Trigonal AuGaO2 from first principles

This crystal was derived from AuAlO2 (P3m1; itself made from CdO by substitution) by replacing Al by Ga.

VASP relaxed the cell in PBE+D3(BJ), with PBE PAW potentials (O, Ga_d, Au), a 520 eV cutoff, Gaussian smearing of 0.1 eV.

Computing times, on virtual CPUs of a shared server
Method | k-points | One run
PBE+D3(BJ) (VASP) | 15×15×6 | 77 s on 1 CPU
One run is the wall time to compute the 4-atom cell from scratch, at fixed geometry with those k-points, plus any analysis of its bands, orbitals and charges, which differs between methods.

A machine-learned potential finds that this structure, once disturbed, distorts and gains at least 504 meV per atom. The density of states is a broadened average over interpolated bands, and can be 20% or more from the value at the Fermi level itself. The orbitals' densities at the program's own Fermi level add up to more than the PBE+D3(BJ) density of states. Two such values in three are over 10% too low, and some by half. The Fermi velocity is from interpolated bands, which at times puts it 10 to 20% too low.

Method | Formation energy (eV/atom) | Volume per atom (Å³) | Density of states at E_F (states/eV per atom) | Mean Fermi velocity (10⁵ m/s)
PBE+D3(BJ) | −0.694 | 13.52 | 0.29 | 1.3

It has no band gap in PBE+D3(BJ), and the states at the Fermi level are mainly O p and Au d.

The crystal is trigonal (P3m1). Its primitive cell in POSCAR format:
AuGaO2
1.0
3.1077 0 0
-1.5538 2.6913 0
0 0 6.4642
O Ga Au
2 1 1
Direct
0 0 0.7981
0.6667 0.3333 0.4066
0 0 0.5243
0.6667 0.3333 0.0408